Relaxed structures: HfSnS4

Biaxial strain was applied to HfSnS4 in the (001) plane. Positive strain is tensile. Indices refer to the conventional cell of the ordered crystal (Cmmm). On the tetragonal axes of the simpler crystal in which Sn and Hf aren't told apart, (001) is of the type {001}. The atoms and the rest of the lattice relaxed, so that the only stress is the imposed one.

HfSnS4 (Cmmm), -2% biaxial strain in the (001) plane, relaxed in PBE (VASP):
{"group": "Cmmm", "cell": {"a": 8.387, "b": 8.537, "c": 3.828}, "sites": [["Hf", "2c", 0, 0.5, 0.5], ["S", "4h", 0.198, 0, 0.5], ["S", "4i", 0, 0.3086, 0], ["Sn", "2a", 0, 0, 0]]}

HfSnS4 (Cmmm), -1% biaxial strain in the (001) plane, relaxed in PBE (VASP):
{"group": "Cmmm", "cell": {"a": 8.473, "b": 8.624, "c": 3.794}, "sites": [["Hf", "2c", 0, 0.5, 0.5], ["S", "4h", 0.1981, 0, 0.5], ["S", "4i", 0, 0.3086, 0], ["Sn", "2a", 0, 0, 0]]}

HfSnS4 (Cmmm), +1% biaxial strain in the (001) plane, relaxed in PBE (VASP):
{"group": "Cmmm", "cell": {"a": 8.644, "b": 8.799, "c": 3.736}, "sites": [["Hf", "2c", 0, 0.5, 0.5], ["S", "4h", 0.1978, 0, 0.5], ["S", "4i", 0, 0.3092, 0], ["Sn", "2a", 0, 0, 0]]}

HfSnS4 (Cmmm), +2% biaxial strain in the (001) plane, relaxed in PBE (VASP):
{"group": "Cmmm", "cell": {"a": 8.73, "b": 8.886, "c": 3.712}, "sites": [["Hf", "2c", 0, 0.5, 0.5], ["S", "4h", 0.1974, 0, 0.5], ["S", "4i", 0, 0.3098, 0], ["Sn", "2a", 0, 0, 0]]}

HfSnS4 (Cmmm), +2% biaxial strain in the (001) plane, other dimensions held, relaxed in PBE (VASP):
{"group": "Cmmm", "cell": {"a": 8.73, "b": 8.886, "c": 3.764}, "sites": [["Hf", "2c", 0, 0.5, 0.5], ["S", "4h", 0.197, 0, 0.5], ["S", "4i", 0, 0.3111, 0], ["Sn", "2a", 0, 0, 0]]}
